Relaxed structures: VCo3

In VCo3, one V atom in 8 was replaced by Sc, Ga or Ge. All runs used one cell of 32 atoms, in which the atoms and the lattice relaxed.

Ge substituting for V in VCo3 (Pm-3m), 1 in 8, relaxed in r2SCAN (our DFT code):
{"group": "Pm-3m", "cell": {"a": 6.957}, "sites": [["Co", "12i", 0, 0.2519, 0.2519], ["Co", "12j", 0.2502, 0.2502, 0.5], ["Ge", "1a", 0, 0, 0], ["V", "1b", 0.5, 0.5, 0.5], ["V", "3c", 0, 0.5, 0.5], ["V", "3d", 0, 0, 0.5]]}

Ge substituting for V in VCo3 (Pm-3m), 1 in 8, relaxed in PBEsol (VASP):
{"group": "Pm-3m", "cell": {"a": 6.933}, "sites": [["Co", "12i", 0, 0.2521, 0.2521], ["Co", "12j", 0.2502, 0.2502, 0.5], ["Ge", "1a", 0, 0, 0], ["V", "1b", 0.5, 0.5, 0.5], ["V", "3c", 0, 0.5, 0.5], ["V", "3d", 0, 0, 0.5]]}

Ge substituting for V in VCo3 (Pm-3m), 1 in 8, relaxed in SOGGA (VASP):
{"group": "Pm-3m", "cell": {"a": 6.917}, "sites": [["Co", "12i", 0, 0.252, 0.252], ["Co", "12j", 0.2502, 0.2502, 0.5], ["Ge", "1a", 0, 0, 0], ["V", "1b", 0.5, 0.5, 0.5], ["V", "3c", 0, 0.5, 0.5], ["V", "3d", 0, 0, 0.5]]}

Ge substituting for V in VCo3 (Pm-3m), 1 in 8, relaxed in LDA (our DFT code):
{"group": "Pm-3m", "cell": {"a": 6.871}, "sites": [["Co", "12i", 0, 0.2521, 0.2521], ["Co", "12j", 0.2502, 0.2502, 0.5], ["Ge", "1a", 0, 0, 0], ["V", "1b", 0.5, 0.5, 0.5], ["V", "3c", 0, 0.5, 0.5], ["V", "3d", 0, 0, 0.5]]}

Ge substituting for V in VCo3 (Pm-3m), 1 in 8, relaxed in r2SCAN+SOC (our DFT code):
{"group": "Pm-3m", "cell": {"a": 6.958}, "sites": [["Co", "12i", 0, 0.2519, 0.2519], ["Co", "12j", 0.2502, 0.2502, 0.5], ["Ge", "1a", 0, 0, 0], ["V", "1b", 0.5, 0.5, 0.5], ["V", "3c", 0, 0.5, 0.5], ["V", "3d", 0, 0, 0.5]]}

Ge substituting for V in VCo3 (Pm-3m), 1 in 8, relaxed in HSE06 (our DFT code):
{"group": "Pm-3m", "cell": {"a": 6.923}, "sites": [["Co", "12i", 0, 0.2522, 0.2522], ["Co", "12j", 0.2503, 0.2503, 0.5], ["Ge", "1a", 0, 0, 0], ["V", "1b", 0.5, 0.5, 0.5], ["V", "3c", 0, 0.5, 0.5], ["V", "3d", 0, 0, 0.5]]}
